Relaxed structures: Rh3Si

Films of Rh3Si with (101) faces were cut to different thicknesses. Each has the bulk's composition, and bare surfaces. The in-plane lattice was held at the bulk's, and all atoms relaxed.

Rh3Si (I4/mcm), relaxed in r2SCAN:
{"group": "I4/mcm", "cell": {"a": 5.178, "c": 7.955}, "sites": [["Rh", "4a", 0, 0, 0.25], ["Rh", "8h", 0.1842, 0.3158, 0.5], ["Si", "4b", 0, 0.5, 0.25]]}

Rh3Si (I4/mcm), relaxed in r2SCAN+SOC:
{"group": "I4/mcm", "cell": {"a": 5.179, "c": 7.954}, "sites": [["Rh", "4a", 0, 0, 0.25], ["Rh", "8h", 0.1842, 0.3158, 0.5], ["Si", "4b", 0, 0.5, 0.25]]}

The (101) surface of Rh3Si (I4/mcm), 4.3 Å film, relaxed in r2SCAN:
8
Lattice="5.178 0 0 -2.589 4.7456 0 0 0 15.7193" pbc="T T F"
Rh 0.945 1.781 6.639
Si 2.486 4.446 6.809
Rh 0.068 4.488 6.856
Rh 3.527 2.3 6.964
Rh 1.651 3.297 8.755
Rh -0.068 1.109 8.863
Si 2.692 1.151 8.91
Rh -0.945 3.816 9.081

The (101) surface of Rh3Si (I4/mcm), 4.3 Å film, relaxed in PBEsol:
8
Lattice="5.1443 0 0 -2.5721 4.7356 0 0 0 15.7193" pbc="T T F"
Rh 0.959 1.819 6.637
Si 2.484 4.452 6.798
Rh 0.058 4.497 6.867
Rh 3.521 2.295 6.972
Rh 1.624 3.29 8.747
Rh -0.058 1.088 8.853
Si 2.66 1.133 8.921
Rh -0.959 3.766 9.082

The (101) surface of Rh3Si (I4/mcm), 4.3 Å film, relaxed in r2SCAN+SOC:
8
Lattice="5.1793 0 0 -2.5896 4.7458 0 0 0 15.7193" pbc="T T F"
Rh 0.944 1.784 6.638
Si 2.486 4.447 6.811
Rh 0.068 4.487 6.854
Rh 3.528 2.301 6.963
Rh 1.652 3.296 8.756
Rh -0.068 1.11 8.865
Si 2.693 1.15 8.908
Rh -0.944 3.813 9.081

The (101) surface of Rh3Si (I4/mcm), 6.5 Å film, relaxed in r2SCAN:
12
Lattice="5.178 0 0 -2.589 4.7456 0 0 0 17.8791" pbc="T T F"
Rh 0.957 1.773 6.619
Si 2.51 4.436 6.805
Rh 0.076 4.481 6.867
Rh 3.57 2.268 6.996
Rh 1.635 3.267 8.7
Rh -0.088 1.125 8.94
Si 2.632 1.125 8.94
Rh -0.954 3.729 9.179
Rh 0.981 4.728 10.883
Rh 2.666 2.515 11.013
Si -0.079 2.56 11.074
Rh 0.957 0.477 11.26

The (101) surface of Rh3Si (I4/mcm), 6.5 Å film, relaxed in PBEsol:
12
Lattice="5.1443 0 0 -2.5721 4.7356 0 0 0 17.8791" pbc="T T F"
Rh 0.963 1.807 6.623
Si 2.502 4.444 6.805
Rh 0.059 4.482 6.873
Rh 3.554 2.266 7.014
Rh 1.613 3.278 8.699
Rh -0.066 1.123 8.94
Si 2.597 1.123 8.94
Rh -0.959 3.703 9.18
Rh 0.981 4.715 10.865
Rh 2.631 2.499 11.006
Si -0.07 2.537 11.074
Rh 0.963 0.438 11.256

The (101) surface of Rh3Si (I4/mcm), 6.5 Å film, relaxed in r2SCAN+SOC:
12
Lattice="5.1793 0 0 -2.5896 4.7458 0 0 0 17.8791" pbc="T T F"
Rh 0.957 1.777 6.615
Si 2.511 4.438 6.804
Rh 0.076 4.483 6.865
Rh 3.568 2.27 6.997
Rh 1.635 3.268 8.7
Rh -0.082 1.125 8.94
Si 2.635 1.125 8.94
Rh -0.954 3.728 9.179
Rh 0.979 4.727 10.882
Rh 2.665 2.513 11.014
Si -0.079 2.558 11.075
Rh 0.957 0.473 11.265

The (101) surface of Rh3Si (I4/mcm), 8.6 Å film, relaxed in r2SCAN:
16
Lattice="5.178 0 0 -2.589 4.7456 0 0 0 20.0389" pbc="T T F"
Rh 0.951 1.789 6.581
Si 2.502 4.422 6.82
Rh 0.052 4.467 6.868
Rh 3.567 2.263 6.982
Rh 1.63 3.195 8.718
Rh -0.077 1.039 8.894
Si 2.607 1.07 8.897
Rh -0.958 3.643 9.213
Rh 3.547 0.007 10.826
Si -0.018 2.579 11.142
Rh 2.666 2.611 11.145
Rh 0.959 0.455 11.321
Rh 4.2 1.386 13.057
Rh -0.052 3.928 13.171
Si 2.676 3.973 13.219
Rh 1.638 1.861 13.458

The (101) surface of Rh3Si (I4/mcm), 8.6 Å film, relaxed in PBEsol:
16
Lattice="5.1443 0 0 -2.5721 4.7356 0 0 0 20.0389" pbc="T T F"
Rh 0.952 1.825 6.596
Si 2.486 4.437 6.817
Rh 0.032 4.475 6.882
Rh 3.548 2.268 7.006
Rh 1.612 3.223 8.717
Rh -0.062 1.055 8.904
Si 2.575 1.089 8.918
Rh -0.962 3.639 9.217
Rh 3.534 0.003 10.822
Si -0.002 2.553 11.121
Rh 2.634 2.587 11.135
Rh 0.961 0.419 11.322
Rh 4.169 1.374 13.033
Rh -0.032 3.902 13.157
Si 2.659 3.941 13.222
Rh 1.621 1.817 13.443

The (101) surface of Rh3Si (I4/mcm), 8.6 Å film, relaxed in r2SCAN+SOC:
16
Lattice="5.1793 0 0 -2.5896 4.7458 0 0 0 20.0389" pbc="T T F"
Rh 0.952 1.789 6.582
Si 2.501 4.423 6.818
Rh 0.054 4.468 6.865
Rh 3.568 2.265 6.982
Rh 1.631 3.198 8.717
Rh -0.075 1.042 8.895
Si 2.608 1.072 8.897
Rh -0.958 3.645 9.212
Rh 3.548 0.005 10.827
Si -0.018 2.578 11.142
Rh 2.665 2.608 11.144
Rh 0.959 0.452 11.322
Rh 4.201 1.385 13.056
Rh -0.054 3.927 13.174
Si 2.678 3.972 13.221
Rh 1.638 1.861 13.457

The (101) surface of Rh3Si (I4/mcm), 10.8 Å film, relaxed in r2SCAN:
20
Lattice="5.178 0 0 -2.589 4.7456 0 0 0 22.1987" pbc="T T F"
Rh 0.948 1.787 6.561
Si 2.502 4.423 6.809
Rh 0.048 4.469 6.856
Rh 3.574 2.254 6.993
Rh 1.631 3.201 8.688
Rh -0.031 1.039 8.91
Si 2.624 1.066 8.908
Rh -0.959 3.634 9.197
Rh 0.947 4.692 10.818
Si 0.008 2.524 11.099
Rh 2.647 2.524 11.099
Rh 0.947 0.356 11.38
Rh 4.219 1.415 13.001
Rh -0.031 4.01 13.289
Si 2.624 3.983 13.291
Rh 1.631 1.848 13.51
Rh 3.574 2.795 15.206
Rh 0.048 0.58 15.342
Si 2.502 0.626 15.39
Rh 0.948 3.262 15.637

The (101) surface of Rh3Si (I4/mcm), 10.8 Å film, relaxed in PBEsol:
20
Lattice="5.1443 0 0 -2.5721 4.7356 0 0 0 22.1987" pbc="T T F"
Rh 0.954 1.829 6.583
Si 2.488 4.442 6.815
Rh 0.031 4.477 6.871
Rh 3.556 2.261 7.021
Rh 1.615 3.229 8.698
Rh -0.018 1.055 8.921
Si 2.592 1.083 8.925
Rh -0.958 3.63 9.21
Rh 0.95 4.694 10.819
Si 0.018 2.519 11.099
Rh 2.617 2.519 11.099
Rh 0.95 0.345 11.379
Rh 4.186 1.408 12.988
Rh -0.018 3.983 13.277
Si 2.592 3.955 13.274
Rh 1.615 1.809 13.501
Rh 3.556 2.777 15.178
Rh 0.031 0.561 15.327
Si 2.488 0.596 15.384
Rh 0.954 3.209 15.615

The (101) surface of Rh3Si (I4/mcm), 10.8 Å film, relaxed in r2SCAN+SOC:
20
Lattice="5.1793 0 0 -2.5896 4.7458 0 0 0 22.1987" pbc="T T F"
Rh 0.949 1.789 6.563
Si 2.501 4.425 6.808
Rh 0.05 4.472 6.854
Rh 3.574 2.259 6.993
Rh 1.63 3.203 8.689
Rh -0.033 1.041 8.91
Si 2.627 1.068 8.908
Rh -0.959 3.637 9.197
Rh 0.947 4.692 10.82
Si 0.006 2.524 11.099
Rh 2.648 2.524 11.099
Rh 0.947 0.357 11.378
Rh 4.22 1.412 13.002
Rh -0.033 4.008 13.289
Si 2.627 3.981 13.291
Rh 1.63 1.846 13.51
Rh 3.574 2.79 15.206
Rh 0.05 0.577 15.344
Si 2.501 0.624 15.391
Rh 0.949 3.26 15.635
